Relaxed structures: BaSrZnAl

In BaSrZnAl, every Al atom was replaced by Si, Ga or Ge. Each began in the structure of BaSrZnAl, and the atoms and the lattice relaxed within its symmetry.

BaSrZnAl (R3m), relaxed in LDA (SIESTA):
{"group": "R3m", "cell": {"a": 4.365, "c": 24.416}, "sites": [["Al", "3a", 0, 0, 0.7589], ["Ba", "3a", 0, 0, 0.9966], ["Sr", "3a", 0, 0, 0.1791], ["Zn", "3a", 0, 0, 0.4269]]}

BaSrZnSi (R3m), unstable to distortion according to a learned potential, relaxed in PBEsol (our DFT code) (doubtful: two programs disagree under PBEsol):
{"group": "R3m", "cell": {"a": 4.261, "c": 25.339}, "sites": [["Ba", "3a", 0, 0, 0.9997], ["Si", "3a", 0, 0, 0.2422], ["Sr", "3a", 0, 0, 0.8231], ["Zn", "3a", 0, 0, 0.5735]]}

BaSrZnSi (R3m), unstable to distortion according to a learned potential, relaxed in LDA (SIESTA):
{"group": "R3m", "cell": {"a": 4.2, "c": 24.568}, "sites": [["Ba", "3a", 0, 0, 0.9982], ["Si", "3a", 0, 0, 0.7581], ["Sr", "3a", 0, 0, 0.1786], ["Zn", "3a", 0, 0, 0.4266]]}

BaSrZnGa (R3m), relaxed in PBEsol (our DFT code):
{"group": "R3m", "cell": {"a": 4.409, "c": 25.118}, "sites": [["Ba", "3a", 0, 0, 0.0007], ["Ga", "3a", 0, 0, 0.7588], ["Sr", "3a", 0, 0, 0.1757], ["Zn", "3a", 0, 0, 0.4264]]}

BaSrZnGa (R3m), relaxed in LDA (SIESTA):
{"group": "R3m", "cell": {"a": 4.323, "c": 24.171}, "sites": [["Ba", "3a", 0, 0, 0.002], ["Ga", "3a", 0, 0, 0.2406], ["Sr", "3a", 0, 0, 0.8222], ["Zn", "3a", 0, 0, 0.5737]]}

BaSrZnGe (R3m), relaxed in PBEsol (our DFT code) (doubtful: two programs disagree under PBEsol):
{"group": "R3m", "cell": {"a": 4.324, "c": 25.278}, "sites": [["Ba", "3a", 0, 0, 0.9999], ["Ge", "3a", 0, 0, 0.7573], ["Sr", "3a", 0, 0, 0.1772], ["Zn", "3a", 0, 0, 0.4271]]}

BaSrZnGe (R3m), relaxed in LDA (SIESTA):
{"group": "R3m", "cell": {"a": 4.261, "c": 24.503}, "sites": [["Ba", "3a", 0, 0, 0.0021], ["Ge", "3a", 0, 0, 0.242], ["Sr", "3a", 0, 0, 0.8212], ["Zn", "3a", 0, 0, 0.5732]]}

BaSrZnSi (R3m), held on the lattice of BaSrZnAl, relaxed in r2SCAN (our DFT code):
{"group": "R3m", "cell": {"a": 4.516, "c": 26.185}, "sites": [["Ba", "3a", 0, 0, 0.9968], ["Si", "3a", 0, 0, 0.243], ["Sr", "3a", 0, 0, 0.8263], ["Zn", "3a", 0, 0, 0.5725]]}

BaSrZnSi (R3m), held on the lattice of BaSrZnAl, relaxed in PBEsol (our DFT code):
{"group": "R3m", "cell": {"a": 4.46, "c": 25.331}, "sites": [["Ba", "3a", 0, 0, 0.9979], ["Si", "3a", 0, 0, 0.2426], ["Sr", "3a", 0, 0, 0.8249], ["Zn", "3a", 0, 0, 0.5732]]}

BaSrZnSi (R3m), held on the lattice of BaSrZnAl, relaxed in LDA (SIESTA):
{"group": "R3m", "cell": {"a": 4.365, "c": 24.415}, "sites": [["Ba", "3a", 0, 0, 0.9993], ["Si", "3a", 0, 0, 0.7581], ["Sr", "3a", 0, 0, 0.1775], ["Zn", "3a", 0, 0, 0.4266]]}
